Relaxed structures: Cs2SnCl6

One point defect at a time was put into Cs2SnCl6: Cl vacancy; Sn vacancy; Sn interstitial. The perfect cell has 36 atoms. Its lattice was held, and the atoms relaxed.

A neutral Cl vacancy in Cs2SnCl6 (Fm-3m), 36-atom cell, spin-polarized, relaxed in PBE:
{"group": "P4mm", "cell": {"a": 10.76, "c": 10.76}, "sites": [["Cl", "1a", 0, 0, 0.2351], ["Cl", "1a", 0, 0, 0.7733], ["Cl", "1b", 0.5, 0.5, 0.2323], ["Cl", "2c", 0, 0.5, 0.2725], ["Cl", "2c", 0, 0.5, 0.732], ["Cl", "4e", 0, 0.23, 0.0036], ["Cl", "4e", 0, 0.2696, 0.5012], ["Cl", "4f", 0.2313, 0.5, 0.5037], ["Cl", "4f", 0.2599, 0.5, 0.9837], ["Cs", "4d", 0.2433, 0.2433, 0.7533], ["Cs", "4d", 0.2519, 0.2519, 0.2465], ["Sn", "1a", 0, 0, 0.0054], ["Sn", "1b", 0.5, 0.5, 0.0023], ["Sn", "2c", 0, 0.5, 0.5026]]}

A neutral Sn vacancy in Cs2SnCl6 (Fm-3m), 36-atom cell, relaxed in PBE:
35
Lattice="0 -10.76 0 0 0 10.76 -10.76 0 0" pbc="T T T"
Cl -8.456 -10.24 0.01
Cl -2.331 -10.24 0.01
Cl -0.013 -10.23 0.01
Cl -5.393 -7.883 0.013
Cl -7.866 -5.427 0.01
Sn -5.393 -5.394 0.011
Cl -2.921 -5.427 0.01
Cl -5.393 -2.907 0.008
Cl -0.013 -2.811 0.004
Cl -0.013 -10.245 2.328
Cl -5.393 -5.354 2.488
Cs -8.302 -2.648 2.478
Cs -2.484 -2.648 2.478
Cs -7.949 -7.951 2.834
Cs -2.838 -7.951 2.834
Cl -0.013 -5.429 2.914
Cl -5.393 -0.013 2.911
Cl -5.393 -8.314 5.388
Cl -0.013 -7.883 5.387
Cl -8.296 -5.356 5.386
Cl -2.491 -5.356 5.386
Sn -0.013 -5.394 5.386
Cl -0.013 -2.906 5.385
Cl -5.393 -2.51 5.402
Sn -5.393 -0.072 5.394
Cl -7.877 -0.006 5.394
Cl -2.91 -0.006 5.394
Cs -7.95 -7.948 7.945
Cs -2.837 -7.948 7.945
Cl -0.013 -5.426 7.858
Cl -5.393 0 7.878
Cl -5.393 -5.359 8.293
Cs -8.3 -2.648 8.294
Cs -2.486 -2.648 8.294
Cl -0.013 -10.237 8.453
